Relaxed structures: Pd5InSe

In Pd5InSe, a fraction x of the In atoms was replaced by Hg. Every composition used one cell of 14 atoms with 2 of these sites, and the atoms and the lattice relaxed.

Pd5InSe (P4/mmm), relaxed in r2SCAN (VASP):
{"group": "P4/mmm", "cell": {"a": 4.049, "c": 7.089}, "sites": [["In", "1c", 0.5, 0.5, 0], ["Pd", "1a", 0, 0, 0], ["Pd", "4i", 0, 0.5, 0.2793], ["Se", "1b", 0, 0, 0.5]]}

Pd5InSe (P4/mmm), relaxed in PBEsol (VASP):
{"group": "P4/mmm", "cell": {"a": 4.009, "c": 7.024}, "sites": [["In", "1c", 0.5, 0.5, 0], ["Pd", "1a", 0, 0, 0], ["Pd", "4i", 0, 0.5, 0.2815], ["Se", "1b", 0, 0, 0.5]]}

Pd10InHgSe2 (I4/mmm), relaxed in PBEsol (VASP):
{"group": "I4/mmm", "cell": {"a": 5.686, "c": 13.962}, "sites": [["Hg", "2a", 0, 0, 0], ["In", "2b", 0, 0, 0.5], ["Pd", "4c", 0, 0.5, 0], ["Pd", "16m", 0.2484, 0.2484, 0.3577], ["Se", "4d", 0, 0.5, 0.25]]}

Pd5HgSe (P4/mmm), relaxed in r2SCAN (VASP):
{"group": "P4/mmm", "cell": {"a": 4.047, "c": 7.124}, "sites": [["Hg", "1c", 0.5, 0.5, 0], ["Pd", "1a", 0, 0, 0], ["Pd", "4i", 0, 0.5, 0.2866], ["Se", "1b", 0, 0, 0.5]]}

Pd5HgSe (P4/mmm), relaxed in PBEsol (VASP):
{"group": "P4/mmm", "cell": {"a": 4.007, "c": 7.04}, "sites": [["Hg", "1c", 0.5, 0.5, 0], ["Pd", "1a", 0, 0, 0], ["Pd", "4i", 0, 0.5, 0.2873], ["Se", "1b", 0, 0, 0.5]]}
